Relaxed structures: Ta2MoTe6

In Ta2MoTe6, every Ta atom was replaced by Nb, W or Re. Each began in the structure of Ta2MoTe6, and the atoms and the lattice relaxed within its symmetry.

Ta2MoTe6 (C2/m), unstable to distortion according to a learned potential, relaxed in rev-vdW-DF2 (VASP):
{"group": "C2/m", "cell": {"a": 17.572, "b": 3.634, "c": 8.077, "beta": 111.77}, "sites": [["Mo", "2a", 0, 0, 0], ["Ta", "4i", 0.1426, 0.5, 0.2758], ["Te", "4i", 0.0121, 0.5, 0.7448], ["Te", "4i", 0.1687, 0, 0.0494], ["Te", "4i", 0.177, 0, 0.5634]]}

Ta2MoTe6 (C2/m), unstable to distortion according to a learned potential, relaxed in vdW-DF2 (VASP):
{"group": "C2/m", "cell": {"a": 18.587, "b": 3.827, "c": 8.518, "beta": 112.67}, "sites": [["Mo", "2a", 0, 0, 0], ["Ta", "4i", 0.1435, 0.5, 0.281], ["Te", "4i", 0.008, 0.5, 0.7519], ["Te", "4i", 0.1666, 0, 0.0633], ["Te", "4i", 0.1764, 0, 0.5592]]}

Nb2MoTe6 (C2/m), unstable to distortion according to a learned potential, relaxed in r2SCAN+rVV10 (VASP):
{"group": "C2/m", "cell": {"a": 17.654, "b": 3.646, "c": 8.124, "beta": 111.75}, "sites": [["Mo", "2a", 0, 0, 0], ["Nb", "4i", 0.1427, 0.5, 0.2757], ["Te", "4i", 0.0112, 0.5, 0.7479], ["Te", "4i", 0.1673, 0, 0.0504], ["Te", "4i", 0.1777, 0, 0.5622]]}

Nb2MoTe6 (C2/m), unstable to distortion according to a learned potential, relaxed in vdW-DF2 (VASP):
{"group": "C2/m", "cell": {"a": 18.551, "b": 3.814, "c": 8.497, "beta": 112.35}, "sites": [["Mo", "2a", 0, 0, 0], ["Nb", "4i", 0.143, 0.5, 0.2784], ["Te", "4i", 0.0085, 0.5, 0.7514], ["Te", "4i", 0.1662, 0, 0.0593], ["Te", "4i", 0.177, 0, 0.5599]]}

W2MoTe6 (C2/m), unstable to distortion according to a learned potential, relaxed in rev-vdW-DF2 (VASP):
{"group": "C2/m", "cell": {"a": 17.588, "b": 3.505, "c": 8.237, "beta": 114.48}, "sites": [["Mo", "2a", 0, 0, 0], ["Te", "4i", 0.0083, 0.5, 0.7394], ["Te", "4i", 0.1678, 0, 0.0555], ["Te", "4i", 0.1786, 0, 0.5656], ["W", "4i", 0.1435, 0.5, 0.2776]]}

W2MoTe6 (C2/m), unstable to distortion according to a learned potential, relaxed in vdW-DF2 (VASP):
{"group": "C2/m", "cell": {"a": 18.565, "b": 3.705, "c": 8.634, "beta": 114.84}, "sites": [["Mo", "2a", 0, 0, 0], ["Te", "4i", 0.0035, 0.5, 0.7447], ["Te", "4i", 0.1648, 0, 0.0629], ["Te", "4i", 0.1797, 0, 0.5613], ["W", "4i", 0.1448, 0.5, 0.2802]]}

Re2MoTe6 (C2/m), unstable to distortion according to a learned potential, relaxed in rev-vdW-DF2 (VASP):
{"group": "C2/m", "cell": {"a": 17.379, "b": 3.443, "c": 8.119, "beta": 113.49}, "sites": [["Mo", "2a", 0, 0, 0], ["Re", "4i", 0.1451, 0.5, 0.2836], ["Te", "4i", 0.0079, 0.5, 0.7321], ["Te", "4i", 0.168, 0, 0.0572], ["Te", "4i", 0.1797, 0, 0.5698]]}

Re2MoTe6 (C2/m), unstable to distortion according to a learned potential, relaxed in vdW-DF2 (VASP):
{"group": "C2/m", "cell": {"a": 18.194, "b": 3.802, "c": 8.496, "beta": 114.11}, "sites": [["Mo", "2a", 0, 0, 0], ["Re", "4i", 0.1448, 0.5, 0.2862], ["Te", "4i", 0.0065, 0.5, 0.7475], ["Te", "4i", 0.1676, 0, 0.0768], ["Te", "4i", 0.1786, 0, 0.5539]]}

Re2MoTe6 (C2/m), held on the lattice of Ta2MoTe6, relaxed in r2SCAN+rVV10 (VASP):
{"group": "C2/m", "cell": {"a": 17.697, "b": 3.656, "c": 8.148, "beta": 112.16}, "sites": [["Mo", "2a", 0, 0, 0], ["Re", "4i", 0.1457, 0.5, 0.2885], ["Te", "4i", 0.0058, 0.5, 0.7438], ["Te", "4i", 0.1652, 0, 0.0684], ["Te", "4i", 0.1813, 0, 0.5577]]}

Re2MoTe6 (C2/m), held on the lattice of Ta2MoTe6, relaxed in rev-vdW-DF2 (VASP):
{"group": "C2/m", "cell": {"a": 17.571, "b": 3.634, "c": 8.077, "beta": 111.77}, "sites": [["Mo", "2a", 0, 0, 0], ["Re", "4i", 0.1448, 0.5, 0.287], ["Te", "4i", 0.0078, 0.5, 0.74], ["Te", "4i", 0.1663, 0, 0.0639], ["Te", "4i", 0.1807, 0, 0.5618]]}

Re2MoTe6 (C2/m), held on the lattice of Ta2MoTe6, relaxed in vdW-DF2 (VASP):
{"group": "C2/m", "cell": {"a": 18.593, "b": 3.827, "c": 8.52, "beta": 112.68}, "sites": [["Mo", "2a", 0, 0, 0], ["Re", "4i", 0.1461, 0.5, 0.2905], ["Te", "4i", 0.003, 0.5, 0.7469], ["Te", "4i", 0.1636, 0, 0.0744], ["Te", "4i", 0.181, 0, 0.5558]]}
